Relaxed structures: Hf3S5Te

In Hf3S5Te, one Te atom in 4 was replaced by Se, Sb or Bi. All runs used one cell of 36 atoms, in which the atoms and the lattice relaxed.

Hf3S5Te (P3m1), relaxed in r2SCAN+D3(BJ):
{"group": "P3m1", "cell": {"a": 3.677, "c": 18.173}, "sites": [["Hf", "1b", "1/3", "2/3", 0.0182], ["Hf", "1b", "1/3", "2/3", 0.3355], ["Hf", "1b", "1/3", "2/3", 0.6569], ["S", "1a", 0, 0, 0.092], ["S", "1a", 0, 0, 0.4133], ["S", "1a", 0, 0, 0.7351], ["S", "1c", "2/3", "1/3", 0.2575], ["S", "1c", "2/3", "1/3", 0.5792], ["Te", "1c", "2/3", "1/3", 0.9124]]}

Hf3S5Te (P3m1), relaxed in rVV10:
{"group": "P3m1", "cell": {"a": 3.71, "c": 18.127}, "sites": [["Hf", "1a", 0, 0, 0.0191], ["Hf", "1a", 0, 0, 0.3358], ["Hf", "1a", 0, 0, 0.6562], ["S", "1b", "1/3", "2/3", 0.2563], ["S", "1b", "1/3", "2/3", 0.5772], ["S", "1c", "2/3", "1/3", 0.0941], ["S", "1c", "2/3", "1/3", 0.4149], ["S", "1c", "2/3", "1/3", 0.7361], ["Te", "1b", "1/3", "2/3", 0.9102]]}

Hf3S5Te (P3m1), relaxed in HSE06+D3(BJ):
{"group": "P3m1", "cell": {"a": 3.641, "c": 17.514}, "sites": [["Hf", "1b", "1/3", "2/3", 0.3423], ["Hf", "1b", "1/3", "2/3", 0.6644], ["Hf", "1b", "1/3", "2/3", 0.9829], ["S", "1a", 0, 0, 0.2606], ["S", "1a", 0, 0, 0.5831], ["S", "1a", 0, 0, 0.9054], ["S", "1c", "2/3", "1/3", 0.4234], ["S", "1c", "2/3", "1/3", 0.7458], ["Te", "1c", "2/3", "1/3", 0.0922]]}

Se substituting for Te in Hf3S5Te (P3m1), 1 in 4, relaxed in r2SCAN+D3(BJ):
{"group": "P3m1", "cell": {"a": 7.339, "c": 18.125}, "sites": [["Hf", "1b", "1/3", "2/3", 0.3421], ["Hf", "1b", "1/3", "2/3", 0.6648], ["Hf", "1b", "1/3", "2/3", 0.9834], ["Hf", "3d", 0.3296, 0.1648, 0.9839], ["Hf", "3d", 0.3332, 0.1666, 0.3425], ["Hf", "3d", 0.3334, 0.1667, 0.6648], ["S", "1a", 0, 0, 0.4207], ["S", "1a", 0, 0, 0.7432], ["S", "1c", "2/3", "1/3", 0.2641], ["S", "1c", "2/3", "1/3", 0.5866], ["S", "1c", "2/3", "1/3", 0.91], ["S", "3d", 0.0004, 0.5002, 0.4205], ["S", "3d", 0.1664, 0.3327, 0.2638], ["S", "3d", 0.1666, 0.3333, 0.5866], ["S", "3d", 0.1675, 0.335, 0.9086], ["S", "3d", 0.5, 0, 0.7432], ["Se", "1a", 0, 0, 0.0739], ["Te", "3d", 0.5003, 0.0006, 0.0899]]}

Se substituting for Te in Hf3S5Te (P3m1), 1 in 4, relaxed in rVV10:
{"group": "P3m1", "cell": {"a": 7.414, "c": 18.068}, "sites": [["Hf", "1b", "1/3", "2/3", 0.3425], ["Hf", "1b", "1/3", "2/3", 0.6646], ["Hf", "1b", "1/3", "2/3", 0.9826], ["Hf", "3d", 0.3296, 0.1648, 0.9833], ["Hf", "3d", 0.3331, 0.1666, 0.3429], ["Hf", "3d", 0.3334, 0.1667, 0.6646], ["S", "1a", 0, 0, 0.4225], ["S", "1a", 0, 0, 0.7444], ["S", "1c", "2/3", "1/3", 0.2632], ["S", "1c", "2/3", "1/3", 0.5851], ["S", "1c", "2/3", "1/3", 0.9084], ["S", "3d", 0.0004, 0.5002, 0.4222], ["S", "3d", 0.1663, 0.3326, 0.2627], ["S", "3d", 0.1667, 0.3333, 0.5851], ["S", "3d", 0.1674, 0.3349, 0.9068], ["S", "3d", 0.5, 0, 0.7443], ["Se", "1a", 0, 0, 0.0758], ["Te", "3d", 0.5003, 0.0005, 0.0918]]}

Se substituting for Te in Hf3S5Te (P3m1), 1 in 4, relaxed in HSE06+D3(BJ):
{"group": "P3m1", "cell": {"a": 7.267, "c": 17.482}, "sites": [["Hf", "1b", "1/3", "2/3", 0.3409], ["Hf", "1b", "1/3", "2/3", 0.6649], ["Hf", "1b", "1/3", "2/3", 0.9844], ["Hf", "3d", 0.3298, 0.1649, 0.985], ["Hf", "3d", 0.3331, 0.1665, 0.3415], ["Hf", "3d", 0.3334, 0.1667, 0.6649], ["S", "1a", 0, 0, 0.4232], ["S", "1a", 0, 0, 0.7466], ["S", "1c", "2/3", "1/3", 0.2598], ["S", "1c", "2/3", "1/3", 0.5832], ["S", "1c", "2/3", "1/3", 0.9074], ["S", "3d", 0.0006, 0.5003, 0.4227], ["S", "3d", 0.1661, 0.3323, 0.2592], ["S", "3d", 0.1667, 0.3333, 0.5833], ["S", "3d", 0.1674, 0.3347, 0.906], ["S", "3d", 0.5, 0.0001, 0.7466], ["Se", "1a", 0, 0, 0.0789], ["Te", "3d", 0.5003, 0.0006, 0.0943]]}

Sb substituting for Te in Hf3S5Te (P3m1), 1 in 4, relaxed in r2SCAN+D3(BJ):
{"group": "P3m1", "cell": {"a": 7.319, "c": 18.267}, "sites": [["Hf", "1b", "1/3", "2/3", 0.3437], ["Hf", "1b", "1/3", "2/3", 0.6642], ["Hf", "1b", "1/3", "2/3", 0.9807], ["Hf", "3d", 0.3321, 0.166, 0.9801], ["Hf", "3d", 0.3333, 0.1667, 0.344], ["Hf", "3d", 0.3334, 0.1667, 0.6642], ["S", "1a", 0, 0, 0.4217], ["S", "1a", 0, 0, 0.7423], ["S", "1c", "2/3", "1/3", 0.2656], ["S", "1c", "2/3", "1/3", 0.5864], ["S", "1c", "2/3", "1/3", 0.9071], ["S", "3d", 0, 0.5, 0.4217], ["S", "3d", 0.1665, 0.333, 0.2657], ["S", "3d", 0.1667, 0.3333, 0.5864], ["S", "3d", 0.1674, 0.3348, 0.9065], ["S", "3d", 0.5, 0, 0.7423], ["Sb", "1a", 0, 0, 0.093], ["Te", "3d", 0.0006, 0.5003, 0.0875]]}

Sb substituting for Te in Hf3S5Te (P3m1), 1 in 4, relaxed in rVV10:
{"group": "P3m1", "cell": {"a": 7.391, "c": 18.226}, "sites": [["Hf", "1b", "1/3", "2/3", 0.3442], ["Hf", "1b", "1/3", "2/3", 0.664], ["Hf", "1b", "1/3", "2/3", 0.9797], ["Hf", "3d", 0.3322, 0.1661, 0.9791], ["Hf", "3d", 0.3334, 0.1667, 0.6639], ["Hf", "3d", 0.3334, 0.1667, 0.3447], ["S", "1a", 0, 0, 0.4236], ["S", "1a", 0, 0, 0.7433], ["S", "1c", "2/3", "1/3", 0.2648], ["S", "1c", "2/3", "1/3", 0.5849], ["S", "1c", "2/3", "1/3", 0.905], ["S", "3d", 0.0002, 0.5001, 0.4236], ["S", "3d", 0.1664, 0.3329, 0.2649], ["S", "3d", 0.1667, 0.3333, 0.5849], ["S", "3d", 0.1673, 0.3347, 0.9046], ["S", "3d", 0.5, 0, 0.7433], ["Sb", "1a", 0, 0, 0.0956], ["Te", "3d", 0.0005, 0.5003, 0.0893]]}

Sb substituting for Te in Hf3S5Te (P3m1), 1 in 4, relaxed in HSE06+D3(BJ):
{"group": "P3m1", "cell": {"a": 7.24, "c": 17.602}, "sites": [["Hf", "1b", "1/3", "2/3", 0.3422], ["Hf", "1b", "1/3", "2/3", 0.6643], ["Hf", "1b", "1/3", "2/3", 0.982], ["Hf", "3d", 0.3325, 0.1662, 0.9812], ["Hf", "3d", 0.3334, 0.1667, 0.6642], ["Hf", "3d", 0.3334, 0.1667, 0.3429], ["S", "1a", 0, 0, 0.4241], ["S", "1a", 0, 0, 0.7457], ["S", "1c", "2/3", "1/3", 0.2609], ["S", "1c", "2/3", "1/3", 0.5829], ["S", "1c", "2/3", "1/3", 0.9043], ["S", "3d", 0.0004, 0.5002, 0.424], ["S", "3d", 0.1662, 0.3325, 0.2609], ["S", "3d", 0.1667, 0.3333, 0.5829], ["S", "3d", 0.1674, 0.3348, 0.904], ["S", "3d", 0.5, 0, 0.7457], ["Sb", "1a", 0, 0, 0.0983], ["Te", "3d", 0.0004, 0.5002, 0.0925]]}

Bi substituting for Te in Hf3S5Te (P3m1), 1 in 4, relaxed in r2SCAN+D3(BJ):
{"group": "P3m1", "cell": {"a": 7.314, "c": 18.307}, "sites": [["Bi", "1a", 0, 0, 0.099], ["Hf", "1b", "1/3", "2/3", 0.3444], ["Hf", "1b", "1/3", "2/3", 0.6641], ["Hf", "1b", "1/3", "2/3", 0.98], ["Hf", "3d", 0.3333, 0.1667, 0.6641], ["Hf", "3d", 0.3335, 0.1668, 0.3447], ["Hf", "3d", 0.3345, 0.1672, 0.9787], ["S", "1a", 0, 0, 0.4221], ["S", "1a", 0, 0, 0.7421], ["S", "1c", "2/3", "1/3", 0.2662], ["S", "1c", "2/3", "1/3", 0.5864], ["S", "1c", "2/3", "1/3", 0.9051], ["S", "3d", 0, 0.5, 0.742], ["S", "3d", 0.0001, 0.5, 0.4222], ["S", "3d", 0.1666, 0.3332, 0.2663], ["S", "3d", 0.1667, 0.3333, 0.5864], ["S", "3d", 0.1671, 0.3342, 0.906], ["Te", "3d", 0.0007, 0.5004, 0.0866]]}

Bi substituting for Te in Hf3S5Te (P3m1), 1 in 4, relaxed in rVV10:
{"group": "P3m1", "cell": {"a": 7.387, "c": 18.283}, "sites": [["Bi", "1a", 0, 0, 0.1015], ["Hf", "1b", "1/3", "2/3", 0.345], ["Hf", "1b", "1/3", "2/3", 0.6638], ["Hf", "1b", "1/3", "2/3", 0.9791], ["Hf", "3d", 0.3333, 0.1667, 0.6638], ["Hf", "3d", 0.3336, 0.1668, 0.3455], ["Hf", "3d", 0.3346, 0.1673, 0.9776], ["S", "1a", 0, 0, 0.424], ["S", "1a", 0, 0, 0.743], ["S", "1c", "2/3", "1/3", 0.2655], ["S", "1c", "2/3", "1/3", 0.5849], ["S", "1c", "2/3", "1/3", 0.903], ["S", "3d", 0, 0.5, 0.743], ["S", "3d", 0.0002, 0.5001, 0.4241], ["S", "3d", 0.1665, 0.3331, 0.2657], ["S", "3d", 0.1667, 0.3333, 0.5849], ["S", "3d", 0.1671, 0.3342, 0.904], ["Te", "3d", 0.0006, 0.5003, 0.0883]]}

Bi substituting for Te in Hf3S5Te (P3m1), 1 in 4, relaxed in HSE06+D3(BJ):
{"group": "P3m1", "cell": {"a": 7.233, "c": 17.687}, "sites": [["Bi", "1a", 0, 0, 0.1032], ["Hf", "1b", "1/3", "2/3", 0.3435], ["Hf", "1b", "1/3", "2/3", 0.6641], ["Hf", "1b", "1/3", "2/3", 0.9811], ["Hf", "3d", 0.3333, 0.1667, 0.6641], ["Hf", "3d", 0.3336, 0.1668, 0.3439], ["Hf", "3d", 0.3345, 0.1673, 0.9794], ["S", "1a", 0, 0, 0.4246], ["S", "1a", 0, 0, 0.7453], ["S", "1c", "2/3", "1/3", 0.2619], ["S", "1c", "2/3", "1/3", 0.583], ["S", "1c", "2/3", "1/3", 0.9022], ["S", "3d", 0.0002, 0.5001, 0.4247], ["S", "3d", 0.1665, 0.3331, 0.2621], ["S", "3d", "1/6", 0.3333, 0.583], ["S", "3d", 0.1673, 0.3346, 0.9033], ["S", "3d", 0.5, 0, 0.7453], ["Te", "3d", 0.0005, 0.5003, 0.0911]]}
